Relaxed structures from a DFT study of P on Te's site in Sb2Te3 (R-3m)

They can include metastable forms and reference structures, such as a clean host or a free molecule. Learned potentials proposed many of the starting structures, and made any amorphous part.

A periodic cell (PSb20Te29, charge -1), relaxed in r2SCAN+rVV10:
50
Lattice="10.7161 -3.7122 0 -4.2864 2.4748 -10.3073 0 14.8487 0" pbc="T T T"
Te 4.283 2.49 -10.295
Te -2.137 6.208 -10.299
Te 2.144 6.191 -10.305
Te -0.007 9.904 -10.305
Sb 6.427 1.06 -8.568
Sb 4.387 12.44 -8.496
Sb -2.228 16.134 -8.466
Sb 2.143 8.663 -8.363
Sb 2.141 1.233 -8.323
Sb 0.004 4.944 -8.325
Sb 4.329 4.932 -8.296
Sb -2.15 8.646 -8.303
Sb 6.452 8.665 -8.342
Sb 0.024 12.357 -8.342
Te 4.291 0.009 -6.696
Te 6.418 3.599 -6.714
Te -2.192 3.717 -6.686
Te 2.205 11.209 -6.715
Te 6.406 11.192 -6.686
Te -0.115 14.908 -6.724
Te 2.126 3.73 -6.611
Te -0.016 7.451 -6.625
Te 4.263 7.463 -6.623
Te -2.162 11.161 -6.614
Te 8.595 2.466 -3.689
Te 2.164 6.168 -3.688
Te 6.454 6.172 -3.679
Te 4.309 9.893 -3.698
Te 6.515 -1.274 -3.606
Te 0.012 2.425 -3.599
Te 4.218 2.431 -3.608
Te 8.611 9.911 -3.617
Te 0.016 10.01 -3.591
Te 2.122 13.628 -3.619
Sb 6.396 1.225 -2.032
Sb -0.005 4.945 -1.982
Sb 4.304 4.917 -1.969
Sb 8.585 4.961 -1.975
Sb 2.127 8.679 -1.993
Sb 6.431 8.662 -1.987
Sb 4.316 12.405 -2.021
Sb 1.995 1.149 -1.757
Sb 0 12.527 -1.8
Sb 8.766 -2.581 -1.715
P -0.014 0.03 -0.045
Te 4.297 0.01 -0.001
Te 0.002 7.431 0
Te 8.568 7.417 -0.003
Te 2.141 11.139 -0.008
Te 6.408 11.143 -0.001

A periodic cell (PSb20Te29, charge +1), relaxed in r2SCAN+rVV10:
50
Lattice="10.7161 -3.7122 0 -4.2864 2.4748 -10.3073 0 14.8487 0" pbc="T T T"
Te 0.022 2.492 -10.287
Te 4.259 2.516 -10.271
Te 2.127 6.154 -10.288
Te 2.126 13.628 -10.292
Sb -0.04 12.399 -8.464
Sb -2.266 16.275 -8.533
Sb 2.136 8.625 -8.393
Sb 6.431 8.694 -8.405
Sb 2.049 1.215 -8.298
Sb -0.018 4.924 -8.273
Sb 4.288 12.329 -8.288
Sb 6.254 1.261 -8.162
Sb 4.271 5.007 -8.18
Sb -2.204 8.651 -8.201
Te -0.21 14.907 -6.762
Te -2.176 11.098 -6.655
Te 6.421 11.139 -6.662
Te 2.152 11.155 -6.711
Te -2.206 3.693 -6.629
Te 2.088 3.721 -6.567
Te -0.016 7.473 -6.584
Te 4.233 7.515 -6.617
Te 4.174 -0.076 -6.536
Te 6.341 3.835 -6.438
Te 2.208 13.456 -3.871
Te 4.404 2.497 -3.796
Te 0.004 2.409 -3.669
Te 8.639 2.465 -3.689
Te 2.15 6.155 -3.669
Te 0.008 9.889 -3.695
Te 4.341 9.867 -3.667
Te 8.584 9.88 -3.686
Te 6.589 -1.318 -3.592
Te 6.385 6.165 -3.632
Sb 2.225 1.069 -2.208
Sb 0.021 12.332 -2.194
Sb 6.469 1.201 -2.093
Sb -0.005 4.926 -1.974
Sb 4.266 4.925 -1.988
Sb 6.464 8.678 -1.99
Sb 4.397 12.343 -2.011
Sb 8.537 4.929 -1.879
Sb 2.168 8.639 -1.911
Sb 8.925 -2.445 -1.601
P 0.44 0.912 -0.01
Te 1.946 3.268 -0.025
Te 10.71 3.677 -0.005
Te 4.242 7.372 -0.007
Te 8.599 7.434 -0.012
Te 2.132 11.133 -0.037

A periodic cell (PSb20Te29, charge -1), relaxed in r2SCAN+rVV10:
50
Lattice="10.7161 -3.7122 0 -4.2864 2.4748 -10.3073 0 14.8487 0" pbc="T T T"
Te 6.425 -1.227 -10.284
Te -0.008 2.477 -10.279
Te 4.298 2.483 -10.269
Te 2.143 6.164 -10.276
Te 0.004 9.891 -10.306
Te -2.118 13.623 -10.302
Te 2.142 13.598 -10.285
Sb 6.483 8.674 -8.383
Sb 4.293 12.361 -8.35
Sb -2.182 16.103 -8.379
Sb 2.13 1.222 -8.302
Sb 6.432 1.213 -8.289
Sb 0.007 4.942 -8.322
Sb 4.278 4.968 -8.308
Sb -2.137 8.648 -8.342
Sb 2.149 8.614 -8.342
Sb 0.015 12.378 -8.313
Te 6.417 11.134 -6.663
Te 4.282 -0.012 -6.601
Te -2.166 3.709 -6.59
Te 2.125 3.731 -6.605
Te 6.41 3.729 -6.608
Te -0.025 7.446 -6.616
Te 4.277 7.459 -6.611
Te -2.166 11.135 -6.637
Te 2.136 11.138 -6.629
Te -0.023 14.869 -6.616
Te 4.316 2.402 -3.683
Te 8.591 2.39 -3.704
Te -0.029 2.461 -3.687
Te 6.443 6.153 -3.67
Te 0.018 9.898 -3.653
Te 4.342 9.904 -3.703
Te 8.576 9.915 -3.66
Te 2.197 13.602 -3.691
Te 2.178 6.167 -3.648
P 6.441 -1.207 -3.422
Sb 8.374 -2.326 -2.057
Sb 4.473 12.487 -2.09
Sb 6.423 1.045 -2.042
Sb 2.123 1.228 -1.999
Sb -0.005 4.944 -1.974
Sb 8.566 4.917 -1.997
Sb 2.156 8.687 -1.961
Sb 6.438 8.672 -1.995
Sb 4.291 4.919 -1.946
Sb 0.006 12.403 -1.941
Te 2.143 3.694 0.001
Te 0.009 7.416 -0.014
Te 8.578 7.409 -0.024

A periodic cell (PSb20Te29, charge +1), relaxed in r2SCAN+rVV10:
50
Lattice="10.7161 -3.7122 0 -4.2864 2.4748 -10.3073 0 14.8487 0" pbc="T T T"
Te 4.226 2.51 -10.263
Te 6.42 6.25 -10.283
Te 4.301 9.946 -10.289
Te -4.237 17.286 -10.262
Te 2.064 13.581 -10.237
Sb 6.411 1.246 -8.416
Sb 0.005 5.003 -8.362
Sb 2.121 8.625 -8.412
Sb -2.14 16.106 -8.426
Sb 4.257 4.922 -8.268
Sb -2.153 8.636 -8.346
Sb 0.021 12.327 -8.255
Sb 4.303 12.347 -8.279
Sb 2.16 1.165 -8.162
Sb 6.399 8.634 -8.207
Te -2.191 3.801 -6.766
Te -0.009 7.445 -6.657
Te 4.312 -0.006 -6.551
Te 2.054 3.73 -6.585
Te 6.409 3.71 -6.637
Te 4.233 7.447 -6.596
Te -2.175 11.129 -6.595
Te 2.128 11.141 -6.6
Te 6.468 11.212 -6.618
Te -0.035 14.85 -6.584
Te -0.73 2.713 -3.811
P 7.448 -1.031 -3.724
Te 4.364 2.379 -3.71
Te 8.661 2.649 -3.673
Te 2.109 6.091 -3.682
Te 6.422 6.186 -3.684
Te 4.293 9.843 -3.685
Te -0.008 9.893 -3.687
Te 2.177 13.549 -3.666
Te 8.528 9.918 -3.635
Sb 6.708 1.106 -2.211
Sb 4.317 4.874 -1.979
Sb 2.096 8.562 -2.04
Sb -0.058 12.394 -2.006
Sb 2.371 1.084 -1.908
Sb -0.072 5.035 -1.879
Sb 8.534 5.052 -1.947
Sb 6.407 8.636 -1.942
Sb 4.157 12.158 -1.899
Sb 8.45 -2.52 -1.819
Te 4.34 0.003 -0.105
Te 2.155 11.1 -0.068
Te 2.121 3.72 -0.015
Te 6.444 3.713 -0.012
Te 4.259 7.396 -0.007

A periodic cell (PSb20Te29, atomic moments summing to 0.5 μB), relaxed in r2SCAN+rVV10:
50
Lattice="10.7161 -3.7122 0 -4.2864 2.4748 -10.3073 0 14.8487 0" pbc="T T T"
Te 4.222 2.499 -10.264
Te 2.128 6.167 -10.301
Te 6.41 6.229 -10.274
Te 4.285 9.938 -10.287
Te 2.043 13.598 -10.257
Te -4.239 17.275 -10.252
Sb 6.421 1.235 -8.392
Sb 2.146 8.611 -8.406
Sb -2.141 16.079 -8.438
Sb -0.015 4.998 -8.344
Sb 4.27 4.976 -8.294
Sb -2.161 8.641 -8.32
Sb 6.482 8.701 -8.311
Sb 0.005 12.332 -8.287
Sb 4.293 12.351 -8.275
Sb 2.145 1.193 -8.158
Te -2.213 3.775 -6.732
Te 4.3 -0.003 -6.553
Te 2.039 3.733 -6.585
Te 6.385 3.706 -6.624
Te -0.019 7.437 -6.64
Te 4.262 7.449 -6.638
Te -2.191 11.135 -6.6
Te 2.107 11.142 -6.609
Te 6.437 11.208 -6.603
Te -0.058 14.845 -6.593
Te -0.676 2.664 -3.789
P 7.403 -1.103 -3.667
Te 4.334 2.388 -3.708
Te 8.627 2.604 -3.66
Te 2.121 6.138 -3.656
Te 6.415 6.182 -3.677
Te -0.01 9.885 -3.672
Te 4.308 9.863 -3.691
Te 2.179 13.569 -3.686
Te 8.547 9.892 -3.614
Sb 6.672 1.013 -2.203
Sb 4.353 12.313 -2.121
Sb 4.303 4.887 -1.986
Sb 2.124 8.62 -2.003
Sb -0.01 12.371 -1.979
Sb 2.342 1.11 -1.917
Sb -0.077 5.003 -1.89
Sb 8.524 5.019 -1.936
Sb 6.412 8.65 -1.928
Sb 8.471 -2.533 -1.791
Te 4.298 -0.007 -0.082
Te 2.197 11.141 -0.055
Te 2.11 3.713 -0.009
Te 4.247 7.39 0.001

A periodic cell (PSb38Te56, charge -1), relaxed in r2SCAN+rVV10:
95
Lattice="-4.2864 9.8991 -10.3073 -15.0026 3.7122 0 -4.2864 12.3739 10.3073" pbc="T T T"
Sb -17.127 12.374 -8.322
Sb -12.873 12.36 -8.333
Sb -8.565 12.363 -8.32
Te -4.284 7.446 -6.627
Te -15.006 11.13 -6.639
Te -10.721 11.128 -6.634
Te -6.406 11.114 -6.623
Te -17.166 14.83 -6.63
Te -12.87 14.84 -6.637
Te -8.58 14.836 -6.627
Te -10.696 6.2 -3.695
Te -6.387 6.218 -3.711
Te -17.182 9.933 -3.715
Te -12.859 9.908 -3.689
Te -8.532 9.914 -3.712
Te -15.055 13.624 -3.717
Te -10.735 13.604 -3.688
Te -6.424 13.557 -3.719
Te -17.154 17.263 -3.718
Te -12.861 17.312 -3.692
Te -8.564 17.3 -3.686
P -4.292 9.899 -3.495
Sb -6.234 8.78 -2.106
Sb -17.35 12.49 -2.112
Sb -19.297 15.859 -2.112
Sb -12.849 4.963 -1.994
Sb -8.538 4.987 -1.987
Sb -4.28 4.959 -1.995
Sb -15.02 8.703 -1.994
Sb -10.681 8.672 -1.988
Sb -12.907 12.376 -1.989
Sb -8.571 12.371 -2.008
Sb -6.409 16.047 -1.988
Sb -15.018 16.07 -2.005
Sb -10.719 16.079 -1.988
Sb -17.166 19.752 -1.995
Sb -12.859 19.791 -1.988
Sb -8.567 19.789 -1.99
Te -10.705 3.709 -0.029
Te -6.423 3.702 -0.01
Te -2.145 3.712 -0.015
Te -12.863 7.436 -0.031
Te -8.571 7.43 0.012
Te -4.296 7.418 0.007
Te -15.027 11.145 0.01
Te -10.731 11.145 -0.015
Te -6.443 11.136 0.005
Te -17.148 14.848 0.012
Te -12.869 14.842 -0.003
Te -8.574 14.845 -0.003
Te -19.29 18.533 0.01
Te -15.006 18.549 -0.005
Te -10.714 18.551 -0.007
Te -21.43 22.252 -0.027
Te -17.144 22.251 -0.022
Te -12.858 22.268 -0.013
Sb -10.692 6.217 1.946
Sb -12.908 9.917 1.926
Sb -19.293 20.979 1.922
Sb -14.988 6.174 1.987
Sb -6.443 6.179 1.967
Sb -17.155 9.892 1.964
Sb -8.6 9.884 1.976
Sb -4.305 9.891 1.976
Sb -15.019 13.597 1.967
Sb -10.728 13.606 1.985
Sb -6.437 13.601 1.966
Sb -17.161 17.315 1.968
Sb -12.87 17.312 1.978
Sb -8.57 17.322 1.986
Sb -15.007 21.02 1.97
Sb -10.707 21.028 1.967
Te -15.009 8.652 3.676
Te -10.734 8.657 3.67
Te -6.444 8.652 3.68
Te -17.157 12.364 3.681
Te -12.867 12.364 3.679
Te -8.588 12.37 3.683
Te -19.299 16.084 3.683
Te -15.006 16.084 3.681
Te -10.718 16.085 3.684
Te -6.428 16.084 3.677
Te -17.151 19.801 3.676
Te -12.855 19.797 3.675
Te -14.999 11.114 6.612
Te -10.721 11.114 6.617
Te -6.428 11.131 6.615
Te -17.14 14.847 6.614
Te -8.569 14.849 6.615
Te -12.847 14.858 6.618
Te -19.287 18.577 6.618
Sb -14.992 13.616 8.316
Sb -10.711 13.604 8.311
Sb -6.419 13.615 8.322
Te -19.279 16.083 10.284

A periodic cell (PSb20Te29, charge -1), relaxed in HSE06:
50
Lattice="10.7161 -3.7122 0 -4.2864 2.4748 -10.3073 0 14.8487 0" pbc="T T T"
Te 6.434 -1.234 -10.28
Te -0.006 2.479 -10.278
Te 4.3 2.481 -10.273
Te -2.142 6.17 -10.303
Te 2.144 6.17 -10.27
Te -2.132 13.618 -10.299
Te 2.14 13.597 -10.279
Sb 2.153 8.607 -8.35
Sb 6.488 8.678 -8.389
Sb 4.296 12.358 -8.353
Sb -2.185 16.098 -8.391
Sb 2.134 1.218 -8.308
Sb 6.429 1.211 -8.297
Sb 0.007 4.942 -8.33
Sb 4.28 4.963 -8.317
Sb -2.132 8.648 -8.345
Sb 0.015 12.375 -8.322
Te 4.276 7.445 -6.651
Te -2.164 11.134 -6.67
Te 2.136 11.143 -6.665
Te 6.419 11.133 -6.681
Te -0.011 14.859 -6.655
Te 4.288 -0.018 -6.633
Te -2.171 3.702 -6.631
Te 2.125 3.724 -6.642
Te 6.417 3.725 -6.643
Te -0.02 7.443 -6.649
Te 8.589 2.397 -3.66
Te 4.346 9.918 -3.662
Te 2.197 13.615 -3.656
Te 4.307 2.402 -3.648
Te -0.029 2.464 -3.649
Te 2.175 6.168 -3.618
Te 6.445 6.159 -3.639
Te 0.012 9.898 -3.625
Te 8.564 9.921 -3.629
P 6.436 -1.214 -3.419
Sb 4.479 12.499 -2.081
Sb 8.361 -2.317 -2.045
Sb 6.422 1.027 -2.044
Sb 2.119 1.231 -1.986
Sb -0.005 4.945 -1.966
Sb 8.563 4.923 -1.984
Sb 2.157 8.692 -1.955
Sb 6.439 8.678 -1.986
Sb 4.291 4.921 -1.937
Sb 0.003 12.409 -1.936
Te 0.011 7.416 -0.013
Te 4.288 7.413 0
Te 8.58 7.412 -0.023

A periodic cell (PSb20Te29, net moment 1 μB), relaxed in HSE06:
50
Lattice="10.7161 -3.7122 0 -4.2864 2.4748 -10.3073 0 14.8487 0" pbc="T T T"
Te -4.274 2.472 -10.282
Te 0.003 2.476 -10.274
Te 4.312 2.475 -10.272
Te -2.13 6.168 -10.3
Te 2.149 6.171 -10.268
Te -2.133 13.613 -10.295
Te 2.15 13.594 -10.281
Sb 6.488 8.673 -8.389
Sb -2.175 16.088 -8.371
Sb 2.137 1.215 -8.293
Sb 6.429 1.204 -8.298
Sb -0.001 4.932 -8.303
Sb 4.284 4.961 -8.301
Sb -2.136 8.638 -8.322
Sb 2.156 8.598 -8.348
Sb 0.02 12.363 -8.309
Sb 4.292 12.352 -8.331
Te -2.155 11.135 -6.654
Te 6.428 11.122 -6.671
Te 4.297 -0.016 -6.616
Te -2.166 3.701 -6.606
Te 2.136 3.725 -6.618
Te 6.421 3.718 -6.627
Te -0.013 7.439 -6.632
Te 4.28 7.44 -6.638
Te 2.14 11.141 -6.646
Te -0.005 14.852 -6.637
Te 4.32 2.395 -3.667
Te 8.597 2.392 -3.676
Te -0.016 2.455 -3.664
Te 6.453 6.154 -3.656
Te 4.348 9.922 -3.672
Te 2.207 13.61 -3.67
Te 2.187 6.166 -3.643
Te 0.019 9.893 -3.645
Te 8.573 9.923 -3.65
P 6.456 -1.215 -3.44
Sb 8.387 -2.327 -2.055
Sb 6.439 1.026 -2.066
Sb 4.509 12.505 -2.091
Sb 2.135 1.226 -1.986
Sb 0.019 4.942 -1.98
Sb 4.311 4.919 -1.954
Sb 8.582 4.921 -1.985
Sb 2.173 8.689 -1.969
Sb 6.455 8.677 -1.997
Sb 0.023 12.404 -1.957
Te 0.018 7.409 -0.015
Te 4.294 7.41 -0.003
Te 8.585 7.411 -0.02

A periodic cell (PSb20Te29, charge +1), relaxed in HSE06:
50
Lattice="10.7161 -3.7122 0 -4.2864 2.4748 -10.3073 0 14.8487 0" pbc="T T T"
Te 4.236 2.516 -10.268
Te 6.429 6.249 -10.289
Te 4.297 9.945 -10.29
Te -4.232 17.279 -10.252
Te 2.065 13.584 -10.245
Sb 6.427 1.239 -8.429
Sb -0.005 5.003 -8.366
Sb -2.149 8.629 -8.357
Sb 2.116 8.614 -8.437
Sb -2.153 16.12 -8.44
Sb 4.268 4.914 -8.286
Sb 0.039 12.328 -8.254
Sb 4.294 12.342 -8.286
Sb 2.153 1.157 -8.157
Sb 6.395 8.612 -8.201
Te -2.19 3.796 -6.776
Te 6.403 3.708 -6.673
Te -0.005 7.44 -6.683
Te 6.464 11.197 -6.675
Te 4.288 0.009 -6.594
Te 2.07 3.746 -6.632
Te 4.247 7.445 -6.631
Te -2.172 11.126 -6.621
Te 2.128 11.137 -6.623
Te -0.025 14.841 -6.614
Te -0.757 2.762 -3.798
P 7.453 -1.007 -3.695
Te 4.381 2.381 -3.671
Te 6.426 6.188 -3.65
Te 4.274 9.821 -3.654
Te -0.013 9.893 -3.663
Te 8.667 2.648 -3.646
Te 2.107 6.109 -3.649
Te 8.522 9.918 -3.595
Te 2.172 13.531 -3.64
Sb 6.737 1.112 -2.193
Sb 4.325 4.878 -1.967
Sb 2.08 8.558 -2.034
Sb -0.067 12.394 -1.999
Sb 2.412 1.06 -1.898
Sb -0.076 5.051 -1.863
Sb 8.532 5.057 -1.938
Sb 6.405 8.634 -1.923
Sb 4.119 12.123 -1.881
Sb 8.449 -2.503 -1.819
Te 4.334 0.005 -0.105
Te 2.158 11.109 -0.075
Te 2.12 3.73 -0.006
Te 6.438 3.726 -0.011
Te 4.257 7.393 -0.002

A periodic cell (PSb20Te29, net moment 1 μB), relaxed in HSE06:
50
Lattice="10.7161 -3.7122 0 -4.2864 2.4748 -10.3073 0 14.8487 0" pbc="T T T"
Te 4.227 2.507 -10.29
Te 2.112 6.179 -10.294
Te 6.398 6.224 -10.269
Te -0.043 9.869 -10.301
Te 4.271 9.933 -10.281
Te 2.053 13.593 -10.268
Te -4.239 17.262 -10.23
Sb -2.17 16.073 -8.464
Sb 6.445 1.237 -8.41
Sb 2.151 8.591 -8.418
Sb -0.019 4.988 -8.344
Sb 4.289 4.985 -8.284
Sb -2.146 8.638 -8.338
Sb 6.521 8.704 -8.344
Sb 0.039 12.329 -8.269
Sb 4.28 12.344 -8.28
Sb 2.144 1.172 -8.119
Te -2.238 3.789 -6.755
Te 6.384 3.704 -6.663
Te -0.03 7.423 -6.677
Te 4.263 7.433 -6.687
Te 6.429 11.195 -6.657
Te 4.282 0.01 -6.582
Te 2.03 3.732 -6.619
Te -2.183 11.133 -6.638
Te 2.115 11.129 -6.621
Te -0.033 14.827 -6.617
Te -0.741 2.732 -3.818
P 7.452 -1.063 -3.665
Te 4.333 2.408 -3.673
Te 4.279 9.831 -3.667
Te 2.177 13.532 -3.664
Te 8.627 2.609 -3.628
Te 2.106 6.165 -3.615
Te 6.413 6.185 -3.642
Te -0.024 9.89 -3.634
Te 8.543 9.896 -3.572
Sb 6.722 1.027 -2.166
Sb 4.319 12.266 -2.15
Sb 4.313 4.895 -1.973
Sb 2.117 8.608 -1.986
Sb -0.007 12.371 -1.957
Sb 2.411 1.088 -1.911
Sb -0.076 5.029 -1.874
Sb 8.52 5.033 -1.93
Sb 6.42 8.665 -1.903
Sb 8.47 -2.515 -1.797
Te 4.288 -0.019 -0.096
Te 2.1 3.721 -0.005
Te 2.18 11.14 -0.019

A periodic cell (PSb20Te29, charge -1), relaxed in DD-RSH-CAM:
50
Lattice="10.7161 -3.7122 0 -4.2864 2.4748 -10.3073 0 14.8487 0" pbc="T T T"
Te 6.43 -1.23 -10.282
Te -0.006 2.478 -10.279
Te 4.299 2.481 -10.273
Te -2.143 6.17 -10.304
Te 2.144 6.165 -10.271
Te -2.126 13.621 -10.302
Te 2.14 13.598 -10.281
Sb 6.485 8.678 -8.381
Sb -2.184 16.099 -8.383
Sb 2.135 1.22 -8.3
Sb 6.429 1.212 -8.289
Sb 0.006 4.942 -8.319
Sb 4.28 4.964 -8.308
Sb -2.134 8.648 -8.337
Sb 2.152 8.609 -8.343
Sb 0.014 12.377 -8.313
Sb 4.296 12.36 -8.346
Te 6.418 11.135 -6.651
Te 4.287 -0.018 -6.598
Te -2.173 3.7 -6.594
Te 2.124 3.726 -6.607
Te 6.414 3.727 -6.609
Te -0.022 7.445 -6.615
Te 4.277 7.451 -6.616
Te -2.166 11.135 -6.637
Te 2.135 11.14 -6.633
Te -0.016 14.864 -6.621
Te 4.309 2.402 -3.684
Te 8.591 2.395 -3.697
Te -0.028 2.462 -3.684
Te 2.178 6.168 -3.65
Te 6.446 6.157 -3.672
Te 0.014 9.899 -3.657
Te 4.346 9.912 -3.698
Te 8.569 9.918 -3.662
Te 2.196 13.611 -3.69
P 6.438 -1.211 -3.437
Sb 8.364 -2.321 -2.056
Sb 6.423 1.033 -2.051
Sb 4.477 12.495 -2.091
Sb 2.12 1.23 -1.995
Sb -0.005 4.943 -1.974
Sb 8.564 4.921 -1.993
Sb 2.158 8.691 -1.963
Sb 6.438 8.676 -1.994
Sb 4.292 4.919 -1.946
Sb 0.004 12.407 -1.944
Te 0.011 7.416 -0.013
Te 4.29 7.414 0.001
Te 8.579 7.411 -0.024

A periodic cell (PSb20Te29, net moment 1 μB), relaxed in DD-RSH-CAM:
50
Lattice="10.7161 -3.7122 0 -4.2864 2.4748 -10.3073 0 14.8487 0" pbc="T T T"
Te 6.437 -1.236 -10.283
Te 0.003 2.475 -10.275
Te 4.311 2.475 -10.272
Te -2.131 6.167 -10.301
Te 2.149 6.166 -10.269
Te -2.127 13.616 -10.297
Te 2.15 13.595 -10.282
Sb 6.486 8.673 -8.382
Sb -2.175 16.09 -8.363
Sb 2.137 1.217 -8.285
Sb 6.43 1.206 -8.29
Sb -0.002 4.932 -8.294
Sb 4.284 4.963 -8.294
Sb -2.138 8.64 -8.315
Sb 2.154 8.601 -8.342
Sb 0.018 12.365 -8.302
Sb 4.292 12.354 -8.324
Te 4.296 -0.016 -6.584
Te -2.169 3.699 -6.571
Te 2.135 3.726 -6.585
Te 6.418 3.719 -6.595
Te -0.015 7.44 -6.6
Te 4.28 7.446 -6.606
Te -2.158 11.136 -6.622
Te 2.138 11.138 -6.616
Te 6.427 11.124 -6.643
Te -0.009 14.856 -6.605
Te 4.322 2.396 -3.701
Te 8.6 2.391 -3.71
Te -0.014 2.453 -3.696
Te 2.19 6.166 -3.673
Te 6.455 6.152 -3.687
Te 0.022 9.894 -3.676
Te 4.349 9.918 -3.706
Te 8.577 9.921 -3.681
Te 2.206 13.607 -3.702
P 6.458 -1.213 -3.458
Sb 8.39 -2.331 -2.065
Sb 6.44 1.031 -2.072
Sb 4.507 12.5 -2.101
Sb 2.137 1.224 -1.994
Sb 0.019 4.941 -1.987
Sb 4.312 4.917 -1.963
Sb 8.582 4.919 -1.994
Sb 2.173 8.688 -1.977
Sb 6.454 8.675 -2.005
Sb 0.024 12.402 -1.964
Te 0.018 7.409 -0.015
Te 4.295 7.411 -0.002
Te 8.584 7.411 -0.021

A periodic cell (PSb20Te29, charge +1), relaxed in DD-RSH-CAM:
50
Lattice="10.7161 -3.7122 0 -4.2864 2.4748 -10.3073 0 14.8487 0" pbc="T T T"
Te 4.229 2.511 -10.26
Te 6.428 6.253 -10.286
Te 4.304 9.95 -10.289
Te -4.234 17.28 -10.255
Te 2.063 13.585 -10.243
Sb 6.42 1.238 -8.415
Sb -0.004 4.999 -8.361
Sb 2.122 8.617 -8.418
Sb -2.135 16.12 -8.434
Sb 4.266 4.928 -8.275
Sb -2.15 8.635 -8.348
Sb 0.028 12.331 -8.257
Sb 4.297 12.35 -8.27
Sb 2.144 1.165 -8.159
Sb 6.4 8.62 -8.208
Te -2.189 3.799 -6.756
Te -0.006 7.443 -6.651
Te 6.478 11.198 -6.655
Te 4.286 0.017 -6.57
Te 2.061 3.742 -6.604
Te 6.405 3.709 -6.648
Te 4.245 7.447 -6.604
Te -2.174 11.126 -6.593
Te 2.121 11.131 -6.592
Te -0.046 14.844 -6.593
Te -0.742 2.76 -3.81
P 7.449 -1.022 -3.72
Te 4.374 2.377 -3.707
Te 8.669 2.627 -3.68
Te 2.107 6.099 -3.673
Te 6.425 6.191 -3.687
Te 4.279 9.833 -3.685
Te -0.006 9.893 -3.698
Te 2.181 13.541 -3.674
Te 8.528 9.909 -3.619
Sb 6.716 1.103 -2.202
Sb 4.322 4.88 -1.976
Sb 2.086 8.567 -2.035
Sb -0.052 12.389 -2.004
Sb 2.401 1.064 -1.892
Sb -0.074 5.05 -1.866
Sb 8.534 5.046 -1.949
Sb 6.403 8.636 -1.935
Sb 4.126 12.142 -1.884
Sb 8.453 -2.51 -1.821
Te 4.346 -0.003 -0.098
Te 2.146 11.101 -0.065
Te 2.121 3.726 -0.011
Te 6.439 3.713 -0.013
Te 4.256 7.396 -0.004

A periodic cell (PSb20Te29, net moment 1 μB), relaxed in DD-RSH-CAM:
50
Lattice="10.7161 -3.7122 0 -4.2864 2.4748 -10.3073 0 14.8487 0" pbc="T T T"
Te 4.225 2.502 -10.264
Te 2.126 6.166 -10.3
Te 6.41 6.226 -10.274
Te -0.042 9.868 -10.304
Te 4.284 9.938 -10.286
Te 2.045 13.599 -10.259
Te -4.237 17.27 -10.243
Sb 6.43 1.231 -8.39
Sb 2.145 8.605 -8.408
Sb -2.138 16.086 -8.445
Sb -0.022 4.993 -8.347
Sb 4.278 4.98 -8.291
Sb -2.159 8.64 -8.324
Sb 6.494 8.691 -8.321
Sb 0.014 12.332 -8.286
Sb 4.286 12.355 -8.268
Sb 2.134 1.191 -8.157
Te -2.211 3.774 -6.725
Te 4.269 7.453 -6.659
Te 4.279 0.019 -6.569
Te 2.041 3.737 -6.603
Te 6.384 3.701 -6.632
Te -0.021 7.437 -6.647
Te -2.183 11.129 -6.605
Te 2.104 11.131 -6.601
Te 6.443 11.196 -6.639
Te -0.062 14.841 -6.607
Te -0.693 2.708 -3.787
P 7.397 -1.102 -3.665
Te 4.346 2.392 -3.708
Te 8.628 2.58 -3.661
Te 6.419 6.186 -3.672
Te -0.009 9.882 -3.674
Te 4.301 9.865 -3.699
Te 2.187 13.556 -3.684
Te 2.109 6.147 -3.638
Te 8.544 9.891 -3.599
Sb 6.678 1.005 -2.19
Sb 4.338 12.301 -2.11
Sb 4.303 4.893 -1.985
Sb 2.123 8.629 -1.995
Sb -0.005 12.367 -1.975
Sb 2.371 1.1 -1.904
Sb -0.081 5.012 -1.881
Sb 8.526 5.01 -1.939
Sb 6.406 8.656 -1.925
Sb 8.469 -2.521 -1.79
Te 4.301 -0.014 -0.08
Te 2.107 3.719 -0.008
Te 2.19 11.143 -0.041
